Tetragonal V5Al3 from first principles

The starting structure is a calculated one from the Alexandria database (agm005535298).

r2SCAN: meta-GGA DFT (our DFT code), gave the structure
HSE06: hybrid DFT (our DFT code), at the r2SCAN geometry
PBEsol: plane-wave DFT (our DFT code), relaxed for itself
PET-OMAD-S: machine-learned potential, relaxed for itself

Computing times, on virtual CPUs of a shared AMD EPYC server
Method | k-points | One run
r2SCAN (our DFT code) | 10×10×10 | 50 s on 1 CPU
r2SCAN (VASP) | 10×10×10 | not given
PBEsol (our DFT code) | 10×10×10 | 33 s on 1 CPU
r2SCAN+D3(BJ)-ATM (our DFT code) | 10×10×10 | 30 s on 1 CPU
HSE06 (our DFT code) | 10×10×10 | 39 s on 12 CPUs
HISS (our DFT code) | 10×10×10 | 42 s on 12 CPUs
PET-OMAD-S | n/a | under 1 s on 1 CPU
One run is the wall time to compute the 8-atom cell from scratch, at fixed geometry with those k-points, plus any analysis of its bands, orbitals and charges, which differs between methods.

HSE06 tends to make a metal's bands too wide and its moments too large, so a GGA is often nearer to measurement. The density of states is a broadened average over interpolated bands, and can be 20% or more from the value at the Fermi level itself.

The crystal is tetragonal (I4/mmm). Its primitive cell in POSCAR format:
V5Al3
1.0
0 -3.6768 0
-3.6768 0 0
1.8384 -1.8384 -8.2287
Al V
3 5
Direct
0.5 0.5 0
0.2491 0.7509 0.5019
0.7509 0.2491 0.4981
0 0 0
0.626 0.874 0.7479
0.374 0.126 0.2521
0.126 0.374 0.7479
0.874 0.626 0.2521

At 0 K, PBEsol finds it unstable against strain.

Method | Formation energy (eV/atom) | Volume per atom (Å³) | Density of states at E_F (states/eV per atom) | Highest phonon at Γ (cm⁻¹)
r2SCAN | −0.210 | 13.91 | 0.78 | n/a
HSE06 | n/a | n/a | 0.51 | n/a
PBEsol | −0.143 | 13.68 | 0.87 | 424
PET-OMAD-S | −0.140 | 13.70 | n/a | 399

It has no band gap in r2SCAN, and the states at the Fermi level are mainly V d. It has none in HSE06 or HISS either.